Crystal record: BaSrCuO2Te (P4/mmm)

This crystal was built from Ba2CuO2Te (P4/mmm) by making a 2 + 2 superlattice of Ba and Sr (001) planes (on the ordered crystal's own axes).

Method
PBE: plane-wave DFT (VASP), gave the structure
MACE-MPA-0: machine-learned potential, relaxed for itself

Computing times, on virtual CPUs of a shared server
Method | k-points | One run
PBE (VASP) | 7×7×2 | 3 min on 4 CPUs
MACE-MPA-0 | n/a | under 1 s on 1 CPU
One run is the wall time to compute the 12-atom cell from scratch, at fixed geometry with those k-points, plus any analysis of its bands, orbitals and charges, which differs between methods.

The density of states is a broadened average over interpolated bands, and can be 20% or more from the value at the Fermi level itself. The orbitals' densities at the program's own Fermi level add up to more than the PBE density of states. Two such values in three are over 10% too low, and some by half.

Properties
Property | PBE | MACE-MPA-0
Formation energy (eV/atom) | −1.712 | −1.801
Volume per atom (Å³) | 21.60 | 21.10
Bulk modulus (GPa) | n/a | 59
Density of states within 0.4 eV of E_F (states/eV per atom) | 0.28 | n/a

It has no band gap in PBE, and the states at the Fermi level are mainly Te p and Cu d.

Stability
At 0 K, MACE-MPA-0 finds no imaginary vibration in a supercell of 48 atoms.

Structure
The crystal is tetragonal (P4/mmm). Its primitive cell in extended XYZ format, in Å:
12
Lattice="4.0911 0 0 0 4.0911 0 0 0 15.4875" pbc="T T T"
O 0 2.046 4.077
O 0 2.046 11.411
O 2.046 0 4.077
O 2.046 0 11.411
Cu 0 0 4.107
Cu 0 0 11.381
Te 0 0 0
Te 0 0 7.744
Sr 2.046 2.046 5.648
Sr 2.046 2.046 9.839
Ba 2.046 2.046 13.264
Ba 2.046 2.046 2.224